Relaxed structures: Gd3ZrO

A uniaxial stress strained Gd3ZrO along [001]. Positive strain is tensile. Indices refer to the conventional cell of the ordered crystal (Pm-3m). The atoms and the rest of the lattice relaxed, so that the only stress is the imposed one.

Gd3ZrO (P-4m2), -1.5% uniaxial strain along [001], spin-polarized, relaxed in PBEsol:
{"group": "P-4m2", "cell": {"a": 4.822, "c": 4.72}, "sites": [["Gd", "1b", 0.5, 0.5, 0], ["Gd", "2g", 0, 0.5, 0.5008], ["O", "1c", 0.5, 0.5, 0.5], ["Zr", "1a", 0, 0, 0]]}

Gd3ZrO (P-4m2), -3% uniaxial strain along [001], spin-polarized, relaxed in PBEsol:
{"group": "P-4m2", "cell": {"a": 4.848, "c": 4.648}, "sites": [["Gd", "1b", 0.5, 0.5, 0], ["Gd", "2g", 0, 0.5, 0.5008], ["O", "1c", 0.5, 0.5, 0.5], ["Zr", "1a", 0, 0, 0]]}

Gd3ZrO (P-4m2), -4.5% uniaxial strain along [001], spin-polarized, relaxed in PBEsol:
{"group": "P-4m2", "cell": {"a": 4.875, "c": 4.576}, "sites": [["Gd", "1b", 0.5, 0.5, 0], ["Gd", "2g", 0, 0.5, 0.5009], ["O", "1c", 0.5, 0.5, 0.5], ["Zr", "1a", 0, 0, 0]]}

Gd3ZrO (P-4m2), -4.5% uniaxial strain along [001], other dimensions held, spin-polarized, relaxed in PBEsol:
{"group": "P-4m2", "cell": {"a": 4.798, "c": 4.576}, "sites": [["Gd", "1b", 0.5, 0.5, 0], ["Gd", "2g", 0, 0.5, 0.5009], ["O", "1c", 0.5, 0.5, 0.5], ["Zr", "1a", 0, 0, 0]]}
